Mn9Co3O16 (P-4m2)

The starting structure is that of Co3ZnFe8O16 (P-4m2), with Fe replaced by Mn, and Zn replaced by Mn.

VASP relaxed the atoms and the lattice in PBE+U, with PBE PAW potentials (O, Mn_pv, Co), a 520 eV cutoff, Gaussian smearing of 0.05 eV, U = 3.9 eV on Mn d, U = 3.32 eV on Co d and 4×4×3 k-points along the computed cell's own vectors. r2SCAN was run once at that geometry, with no U, from the same starting spins. The spins are collinear and spin–orbit coupling is left out, so no moment has an orbital part. An atom's moment is the part within a sphere round it, so the atoms' moments needn't add up to the cell's. In a test, such moments on V to Ni lay typically 0.2 to 0.4 μB from measured ordered moments. In a test, a search of spin orders like the one below ended with antiparallel spins for three in four known antiferromagnets, and with parallel ones for seven in eight ferromagnets.

Computing times, on virtual CPUs of a shared server
Method | k-points | Work | Runs | Total CPU time
PBE+U (VASP) | 4×4×3 | 1 cell of 28 atoms, relaxed | 14 | 16 h
r2SCAN (VASP) | 4×4×3 | 1 cell of 28 atoms, fixed geometry | 1 | 4.2 h
A total includes any relaxation, mostly from another method's geometry, and further runs for band edges, spin states, other properties or references, whose cells and meshes can differ.

A machine-learned potential finds that the relaxed structure, once disturbed, distorts and gains about 27 meV per atom or more. In a metal, r2SCAN tends to overstate moments. The PBE+U formation energy is against the pure elements, each relaxed by the same method but with no U on Mn or Co. It includes the fitted corrections of Wang et al. (2021) that the Materials Project uses: −0.687 eV for each O, −1.668 eV for each Mn and −1.638 eV for each Co. In a test on known compounds, such values lay typically 0.05 eV per atom from measured enthalpies, and over 0.18 in one case of ten. It doesn't show whether the crystal is stable against other compounds.

The crystal is tetragonal (P-4m2). Its 28-atom cell in fractional coordinates:
a, b, c = 6.244, 6.244, 8.087 Å; α, β, γ = 90°, 90°, 90°
O 0.5 0.2683 0.6147
O 0 0.7667 0.1122
O 0.2683 0.5 0.3853
O 0.7667 0 0.8878
O 0.7317 0.5 0.3853
O 0.2333 0 0.8878
O 0.5 0.7317 0.6147
O 0 0.2333 0.1122
O 0.5 0.2259 0.141
O 0 0.7334 0.6351
O 0.7334 0 0.3649
O 0.2259 0.5 0.859
O 0.2666 0 0.3649
O 0.7741 0.5 0.859
O 0.5 0.7741 0.141
O 0 0.2666 0.6351
Mn 0.5 0.7518 0.3772
Mn 0 0.2491 0.8734
Mn 0.2491 0 0.1266
Mn 0.7518 0.5 0.6228
Mn 0.7509 0 0.1266
Mn 0.2482 0.5 0.6228
Mn 0.5 0.2482 0.3772
Mn 0 0.7509 0.8734
Mn 0.5 0.5 0
Co 0 0 0.5
Co 0.5 0 0.7505
Co 0 0.5 0.2495

Spin moments in μB, in the same order of atoms:
PBE+U: −0.08 −0.08 0.02 0.02 0.02 0.02 −0.08 −0.08 −0.05 −0.03 0.08 0.06 0.08 0.06 −0.05 −0.03 3.88 3.88 −3.86 −3.85 −3.86 −3.85 3.88 3.88 4.54 2.68 −2.69 −2.69
r2SCAN: −0.10 −0.10 0.01 0.01 0.01 0.01 −0.10 −0.10 −0.04 −0.01 0.10 0.07 0.10 0.07 −0.04 −0.01 3.75 3.75 −3.72 −3.70 −3.72 −3.70 3.75 3.75 4.40 2.62 −2.63 −2.63

Net spin moment of the 28-atom cell: PBE+U gives 2.00 μB, r2SCAN gives 1.99 μB
Formation energy: PBE+U gives −1.875 eV/atom
Volume: PBE+U gives 11.26 Å³ per atom

In PBE+U the state given has antiparallel spins that don't cancel, and no gap or one of under 0.1 eV. Its spins started with sizes of 5 μB on Mn and 4 μB on Co. The crystal was first relaxed from a start with parallel spins, and two other patterns of signs were then tried at that geometry. The lower lay 48 meV per atom of Co or Mn below the first state, so it was relaxed in its turn and is the one given. The first had parallel spins, with a net moment of 46.00 μB for this cell. An order that wasn't tried may lie lower. The relaxation kept the symmetry of the atoms and their starting spins. Any distortions of under 0.02 Å were then averaged out.